Relaxed structures: TlSbTe2

In TlSbTe2, every Sb atom was replaced by Sc, Lu or Bi. Each began in the structure of TlSbTe2, and the atoms and the lattice relaxed within its symmetry.

TlSbTe2 (R-3m), relaxed in PBE (VASP):
{"group": "R-3m", "cell": {"a": 4.498, "c": 23.829}, "sites": [["Sb", "3b", 0, 0, 0.5], ["Te", "6c", 0, 0, 0.2388], ["Tl", "3a", 0, 0, 0]]}

TlScTe2 (R-3m), relaxed in PBE (VASP):
{"group": "R-3m", "cell": {"a": 4.272, "c": 24.425}, "sites": [["Sc", "3b", 0, 0, 0.5], ["Te", "6c", 0, 0, 0.2341], ["Tl", "3a", 0, 0, 0]]}

TlLuTe2 (R-3m), relaxed in PBE (VASP):
{"group": "R-3m", "cell": {"a": 4.391, "c": 24.597}, "sites": [["Lu", "3b", 0, 0, 0.5], ["Te", "6c", 0, 0, 0.2361], ["Tl", "3a", 0, 0, 0]]}

TlLuTe2 (R-3m), held on the lattice of TlSbTe2, relaxed in PBE (VASP):
{"group": "R-3m", "cell": {"a": 4.498, "c": 23.829}, "sites": [["Lu", "3b", 0, 0, 0.5], ["Te", "6c", 0, 0, 0.236], ["Tl", "3a", 0, 0, 0]]}
